Relaxed structures: LiO

In LiO, one O atom in 16 was replaced by N, F or S. All runs used one cell of 32 atoms, in which the atoms and the lattice relaxed.

N substituting for O in LiO (P63/mmc), 1 in 16, spin-polarized, relaxed in PBE (VASP):
{"group": "P3m1", "cell": {"a": 6.333, "c": 7.714}, "sites": [["Li", "1a", 0, 0, 0.2505], ["Li", "1b", "1/3", "2/3", 0.005], ["Li", "1b", "1/3", "2/3", 0.4958], ["Li", "1c", "2/3", "1/3", 0.7483], ["Li", "3d", 0.1719, 0.3438, 0.7493], ["Li", "3d", 0.3282, 0.1641, 0.4994], ["Li", "3d", 0.3344, 0.1672, 0.0031], ["Li", "3d", 0.5002, 0.0004, 0.2509], ["N", "1a", 0, 0, 0.6562], ["O", "1a", 0, 0, 0.8418], ["O", "1c", "2/3", "1/3", 0.1494], ["O", "1c", "2/3", "1/3", 0.3504], ["O", "3d", 0.1667, 0.3333, 0.3494], ["O", "3d", 0.167, 0.334, 0.1472], ["O", "3d", 0.5002, 0.0003, 0.6505], ["O", "3d", 0.5003, 0.0005, 0.851]]}

N substituting for O in LiO (P63/mmc), 1 in 16, spin-polarized, relaxed in PBE+D3(BJ) (SIESTA):
{"group": "P3m1", "cell": {"a": 6.299, "c": 7.568}, "sites": [["Li", "1a", 0, 0, 0.2507], ["Li", "1b", "1/3", "2/3", 0.0042], ["Li", "1b", "1/3", "2/3", 0.4961], ["Li", "1c", "2/3", "1/3", 0.7486], ["Li", "3d", 0.1717, 0.3435, 0.7494], ["Li", "3d", 0.3303, 0.1652, 0.4987], ["Li", "3d", 0.3334, 0.1667, 0.0026], ["Li", "3d", 0.5, 0, 0.2505], ["N", "1a", 0, 0, 0.6548], ["O", "1a", 0, 0, 0.8457], ["O", "1c", "2/3", "1/3", 0.1474], ["O", "1c", "2/3", "1/3", 0.3533], ["O", "3d", 0.1666, 0.3332, 0.3524], ["O", "3d", 0.167, 0.334, 0.145], ["O", "3d", 0.5002, 0.0005, 0.6479], ["O", "3d", 0.5003, 0.0007, 0.8533]]}

F substituting for O in LiO (P63/mmc), 1 in 16, spin-polarized, relaxed in PBE (VASP):
{"group": "P3m1", "cell": {"a": 6.273, "c": 7.964}, "sites": [["F", "1a", 0, 0, 0.5918], ["Li", "1a", 0, 0, 0.2428], ["Li", "1b", "1/3", "2/3", 0.5154], ["Li", "1b", "1/3", "2/3", 0.9872], ["Li", "1c", "2/3", "1/3", 0.7514], ["Li", "3d", 0.0015, 0.5008, 0.2487], ["Li", "3d", 0.1488, 0.2976, 0.7598], ["Li", "3d", 0.3182, 0.1591, 0.0054], ["Li", "3d", 0.329, 0.1645, 0.4885], ["O", "1a", 0, 0, 0.8993], ["O", "1c", "2/3", "1/3", 0.1544], ["O", "1c", "2/3", "1/3", 0.3489], ["O", "3d", 0.0024, 0.5012, 0.6532], ["O", "3d", 0.0036, 0.5018, 0.8451], ["O", "3d", 0.1692, 0.3384, 0.3472], ["O", "3d", 0.1693, 0.3386, 0.1551]]}

S substituting for O in LiO (P63/mmc), 1 in 16, relaxed in PBE (VASP):
{"group": "P3m1", "cell": {"a": 6.467, "c": 7.834}, "sites": [["Li", "1a", 0, 0, 0.2587], ["Li", "1b", "1/3", "2/3", 0.0166], ["Li", "1b", "1/3", "2/3", 0.4821], ["Li", "1c", "2/3", "1/3", 0.764], ["Li", "3d", 0.1849, 0.3697, 0.7542], ["Li", "3d", 0.315, 0.1575, 0.9978], ["Li", "3d", 0.3691, 0.1845, 0.5004], ["Li", "3d", 0.5008, 0.0017, 0.2429], ["O", "1a", 0, 0, 0.8613], ["O", "1c", "2/3", "1/3", 0.1558], ["O", "1c", "2/3", "1/3", 0.353], ["O", "3d", 0.1682, 0.3363, 0.3436], ["O", "3d", 0.1692, 0.3383, 0.1452], ["O", "3d", 0.5016, 0.0032, 0.6534], ["O", "3d", 0.5017, 0.0033, 0.8522], ["S", "1a", 0, 0, 0.6394]]}

S substituting for O in LiO (P63/mmc), 1 in 16, relaxed in PBE+D3(BJ) (SIESTA):
{"group": "P3m1", "cell": {"a": 6.422, "c": 7.683}, "sites": [["Li", "1a", 0, 0, 0.253], ["Li", "1b", "1/3", "2/3", 0.0134], ["Li", "1b", "1/3", "2/3", 0.4908], ["Li", "1c", "2/3", "1/3", 0.7603], ["Li", "3d", 0.0002, 0.5001, 0.2433], ["Li", "3d", 0.1826, 0.3652, 0.7571], ["Li", "3d", 0.322, 0.161, 0.9984], ["Li", "3d", 0.3652, 0.1826, 0.4959], ["O", "1a", 0, 0, 0.8658], ["O", "1c", "2/3", "1/3", 0.1478], ["O", "1c", "2/3", "1/3", 0.3498], ["O", "3d", 0.167, 0.3341, 0.3485], ["O", "3d", 0.1687, 0.3375, 0.1447], ["O", "3d", 0.5009, 0.0019, 0.6513], ["O", "3d", 0.5017, 0.0034, 0.8552], ["S", "1a", 0, 0, 0.6362]]}
